Computed properties of IrTi2Al3 (P4/mmm)

This crystal was modelled from IrNi2Al3 (P4/mmm; itself made from NiAl by substitution) by replacing Ni by Ti.

How was it computed?
We optimised the atoms and lattice with plane-wave r2SCAN in VASP, keeping the symmetry. For comparison we relaxed it with PBEsol (GPAW), the machine-learned potential MACE-MPA-0 and LDA (VASP).

Computing times, on virtual CPUs of a shared Intel Xeon server
Method | k-points | One run
r2SCAN (VASP) | 13×13×4 | not given
r2SCAN (GPAW) | 13×13×4 | 3.8 min on 8 CPUs
PBEsol (GPAW) | 13×13×4 | 3.1 min on 2 CPUs
LDA (VASP) | 13×13×4 | not given
TPSS (VASP) | 13×13×4 | not given
MACE-MPA-0 | n/a | under 1 s on 1 CPU
One run is the wall time to compute the 6-atom cell from scratch, at fixed geometry with those k-points, plus any analysis of its bands, orbitals and charges, which differs between methods.

The cell's proportions changed by 27% as it relaxed. The density of states is a broadened average over interpolated bands, and can be 20% or more from the value at the Fermi level itself.

Where are the atoms?
The crystal is tetragonal (P4/mmm). Its primitive cell in extended XYZ format, in Å:
6
Lattice="2.8871 0 0 0 2.8871 0 0 0 11.0463" pbc="T T T"
Al 1.444 1.444 9.486
Al 1.444 1.444 1.56
Al 1.444 1.444 5.523
Ti 0 0 7.516
Ti 0 0 3.53
Ir 0 0 0

What does the calculation predict?
Method | Formation energy (eV/atom) | Volume per atom (Å³) | Bulk modulus (GPa) | Density of states at E_F (states/eV per atom)
r2SCAN | −0.639 | 15.35 | n/a | 0.75
PBEsol | −0.559 | 15.15 | n/a | 0.80
MACE-MPA-0 | −0.585 | 15.31 | 142 | n/a
LDA | −0.586 | 14.80 | n/a | 0.79

It has no band gap in r2SCAN, and the states at the Fermi level are mainly Ti d.

What is known of its stability?
At 0 K, MACE-MPA-0 finds no imaginary vibration in a supercell of 24 atoms.